Relaxed structures: Eu3GaO6

One point defect at a time was put into Eu3GaO6: O vacancy (site 4 of 4); Xe interstitial. The perfect cell has 40 atoms. Its lattice was held, and the atoms relaxed.

Eu3GaO6 (Cmc21), spin-polarized, relaxed in PBEsol:
{"group": "Cmc2_1", "cell": {"a": 8.975, "b": 11.282, "c": 5.46}, "sites": [["Eu", "4a", 0, 0.1053, 0.4962], ["Eu", "8b", 0.1927, 0.3941, 0.4545], ["Ga", "4a", 0, 0.3088, 0.9174], ["O", "4a", 0, 0.2858, 0.2504], ["O", "4a", 0, 0.4594, 0.7765], ["O", "8b", 0.1555, 0.237, 0.7421], ["O", "8b", 0.1591, 0.016, 0.2238]]}

A neutral O vacancy (site 4 of 4) in Eu3GaO6 (Cmc21), 40-atom cell, spin-polarized, relaxed in PBEsol:
39
Lattice="-8.9751 0 0 4.4876 -5.6411 5.4597 4.4876 5.6411 5.4597" pbc="T T T"
O -4.49 -0.484 1.197
O -1.465 -0.143 1.491
O -7.572 -0.125 1.703
Eu -0.126 1.281 2.65
Eu -6.126 -1.297 2.9
Eu -2.73 -1.2 2.986
Ga -4.538 2.127 3.206
O -4.601 0.414 3.948
O -4.467 -2.447 4.076
O -3.107 2.922 4.099
O -0.021 3.202 4.081
O -1.442 -2.721 4.154
O 1.353 -2.495 4.168
O 3.037 2.92 4.159
O -1.285 0.164 4.255
Eu 4.48 4.473 5.492
Eu -0.148 -1.315 5.605
Eu -1.749 -4.493 5.743
Eu 1.715 -4.446 5.679
Eu -2.704 1.199 5.698
Eu 2.894 1.251 5.807
Ga 4.507 -2.118 5.879
Ga 0.057 3.464 5.887
O 4.504 -0.43 6.674
O -3.087 -2.933 6.835
O 3.086 -2.934 6.808
O 1.428 -0.178 6.773
O -1.352 2.663 6.845
O -0.033 -3.269 6.851
O 4.532 2.447 6.863
O 1.444 2.686 6.872
O -1.45 -0.178 7.001
Eu 0.037 1.158 8.196
Eu 2.729 -1.199 8.395
Eu 6.188 -1.171 8.465
Ga 4.502 2.21 8.681
O 4.541 0.497 9.409
O 1.441 0.129 9.697
O 7.568 0.188 9.697

A neutral Xe interstitial in Eu3GaO6 (Cmc21), 40-atom cell, spin-polarized, relaxed in PBEsol:
41
Lattice="-8.9751 0 0 4.4876 -5.6411 5.4597 4.4876 5.6411 5.4597" pbc="T T T"
O -4.75 -0.396 1.238
O 1.202 -0.132 1.611
O -1.668 -0.151 1.651
Xe -6.812 2.157 2.377
Eu -6.349 -1.136 2.998
Eu -2.83 -1.424 3.08
Eu -0.428 1.115 3.078
Ga -4.125 2.085 3.343
O -2.405 2.396 3.911
O -4.759 -2.383 4.003
O -4.515 0.427 4.094
O 0.095 3.366 4.102
O 1.106 -2.535 4.169
O -5.412 3.128 4.309
O -1.507 -0.18 4.403
O 1.308 0.235 4.409
Eu -1.674 -4.651 5.331
O -2.466 -2.376 5.398
Eu -0.008 -1.189 5.703
Eu 4.405 4.553 5.708
Eu 1.835 -4.234 5.794
Ga 4.732 -2.016 5.757
Eu -2.697 1.088 5.835
Eu 2.778 1.262 5.794
Ga -0.154 3.558 5.915
O 4.652 2.441 6.743
O 1.317 2.766 6.681
O 3.534 -3.009 6.777
O 4.64 -0.47 6.837
O -1.451 2.678 6.919
O 0.38 -3.071 7.023
O 1.536 -0.185 6.992
O -1.304 -0.087 7.19
Eu 2.871 -1.335 8.299
Eu 0.211 1.221 8.281
Ga 4.487 2.123 8.526
Eu 6.303 -0.818 8.743
O 2.665 2.063 8.696
O 4.728 0.55 9.533
O 1.434 -0.27 9.708
O 7.709 0.419 9.883
